Relaxed structures: PtSi

In PtSi, one Pt atom in 16 was replaced by Li or Mo. All runs used one cell of 32 atoms, in which the atoms and the lattice relaxed.

Li substituting for Pt in PtSi (Pnma), 1 in 16, relaxed in r2SCAN:
32
Lattice="-5.5795 0 -6.0008 5.5761 0 -5.9975 5.5778 -7.159 0.0017" pbc="T T T"
Si 1.805 -2.685 -11.491
Pt -0.035 -0.889 -10.84
Pt 2.776 -4.435 -10.041
Si 4.577 -6.264 -9.44
Si 0.97 -4.481 -8.512
Si 6.544 -4.432 -8.524
Si 0.966 -0.938 -8.526
Li 8.267 -6.264 -8.009
Pt 2.818 -6.264 -7.769
Pt 2.834 -2.517 -7.796
Pt 5.721 -6.264 -7.207
Pt 0.039 -2.692 -7.17
Pt 5.617 -2.678 -7.169
Si 3.783 -4.418 -6.495
Si -1.795 -0.952 -6.497
Si 3.735 -0.76 -6.413
Si 7.524 -6.264 -5.602
Si 1.761 -6.264 -5.533
Si 1.806 -2.684 -5.492
Pt 5.582 -4.467 -4.865
Pt 0.004 -0.903 -4.867
Pt -0.033 -4.481 -4.841
Pt 2.763 -4.541 -4.169
Pt -2.815 -0.828 -4.171
Pt 2.778 -0.934 -4.042
Si 4.592 -6.264 -3.541
Si -1.006 -2.659 -3.487
Si 4.572 -2.71 -3.486
Si 0.972 -0.889 -2.513
Pt 2.836 -2.853 -1.797
Pt 5.497 -6.264 -1.227
Si 3.736 -4.609 -0.414

Li substituting for Pt in PtSi (Pnma), 1 in 16, relaxed in PBEsol:
32
Lattice="-5.5463 0 -5.9689 5.5409 0 -5.9637 5.5436 -7.1544 0.0026" pbc="T T T"
Si 1.793 -2.686 -11.418
Pt -0.018 -0.89 -10.794
Pt 2.777 -4.438 -9.983
Si 4.55 -6.26 -9.406
Si 0.969 -4.476 -8.451
Si 6.497 -4.429 -8.469
Si 0.954 -0.937 -8.471
Li 8.202 -6.26 -7.962
Pt 2.792 -2.535 -7.764
Pt 2.783 -6.26 -7.737
Pt 5.656 -6.26 -7.157
Pt 0.015 -2.694 -7.119
Pt 5.559 -2.672 -7.116
Si 3.76 -4.421 -6.469
Si -1.783 -0.944 -6.471
Si 3.709 -0.765 -6.399
Si 7.462 -6.26 -5.555
Si 1.755 -6.26 -5.488
Si 1.796 -2.679 -5.452
Pt -0.015 -4.476 -4.828
Pt 5.566 -4.472 -4.845
Pt 0.022 -0.893 -4.848
Pt 2.766 -4.532 -4.133
Pt -2.778 -0.834 -4.135
Pt 2.779 -0.928 -4.017
Si 4.559 -6.26 -3.516
Si -0.997 -2.656 -3.48
Si 4.547 -2.71 -3.478
Si 0.971 -0.89 -2.484
Pt 2.795 -2.831 -1.798
Pt 5.457 -6.26 -1.204
Si 3.712 -4.6 -0.432

Mo substituting for Pt in PtSi (Pnma), 1 in 16, relaxed in r2SCAN:
32
Lattice="-5.5996 0 -6.0303 5.6073 0 -6.0376 5.6034 -7.1173 -0.0036" pbc="T T T"
Si 1.811 -2.694 -11.606
Pt -0.055 -0.885 -10.869
Pt 2.779 -4.424 -10.168
Si 4.565 -6.228 -9.512
Si 6.623 -4.483 -8.569
Si 1.018 -4.433 -8.55
Si 1.019 -0.855 -8.565
Mo 8.386 -6.228 -7.94
Pt 2.853 -2.516 -7.887
Pt 2.815 -6.228 -7.849
Pt 5.573 -6.228 -7.213
Pt 5.645 -2.697 -7.205
Pt 0.041 -2.641 -7.201
Si 3.806 -4.39 -6.538
Si -1.798 -0.948 -6.535
Si 3.8 -0.797 -6.472
Si 7.491 -6.228 -5.614
Si 1.807 -2.644 -5.572
Si 1.792 -6.228 -5.532
Pt 5.613 -4.488 -4.859
Pt 0.01 -0.85 -4.856
Pt -0.058 -4.453 -4.835
Pt 2.769 -4.424 -4.28
Pt -2.835 -0.914 -4.276
Pt 2.775 -0.914 -4.134
Si 4.573 -6.228 -3.509
Si 4.629 -2.698 -3.502
Si -0.974 -2.64 -3.498
Si 1.014 -0.905 -2.516
Pt 2.849 -2.822 -1.853
Pt 5.644 -6.228 -1.191
Si 3.796 -4.541 -0.438

Mo substituting for Pt in PtSi (Pnma), 1 in 16, relaxed in PBEsol:
32
Lattice="-5.5611 0 -5.9973 5.5691 0 -6.0048 5.5651 -7.1186 -0.0038" pbc="T T T"
Si 1.797 -2.697 -11.531
Pt -0.031 -0.89 -10.826
Pt 2.781 -4.43 -10.106
Si 4.538 -6.229 -9.479
Si 6.572 -4.484 -8.515
Si 1.013 -4.432 -8.492
Si 1.007 -0.855 -8.511
Mo 8.318 -6.229 -7.898
Pt 2.808 -2.543 -7.853
Pt 2.78 -6.229 -7.813
Pt 5.517 -6.229 -7.166
Pt 5.582 -2.695 -7.157
Pt 0.017 -2.644 -7.153
Si 3.777 -4.398 -6.509
Si -1.789 -0.941 -6.505
Si 3.774 -0.807 -6.456
Si 7.44 -6.229 -5.579
Si 1.783 -6.229 -5.481
Si 1.793 -2.642 -5.53
Pt 5.594 -4.493 -4.843
Pt -0.035 -4.449 -4.825
Pt 0.029 -0.846 -4.839
Pt 2.773 -4.417 -4.239
Pt -2.793 -0.922 -4.235
Pt 2.777 -0.909 -4.105
Si 4.544 -6.229 -3.492
Si 4.597 -2.698 -3.495
Si -0.968 -2.641 -3.491
Si 1.009 -0.907 -2.491
Pt 2.804 -2.796 -1.852
Pt 5.594 -6.229 -1.174
Si 3.77 -4.532 -0.455
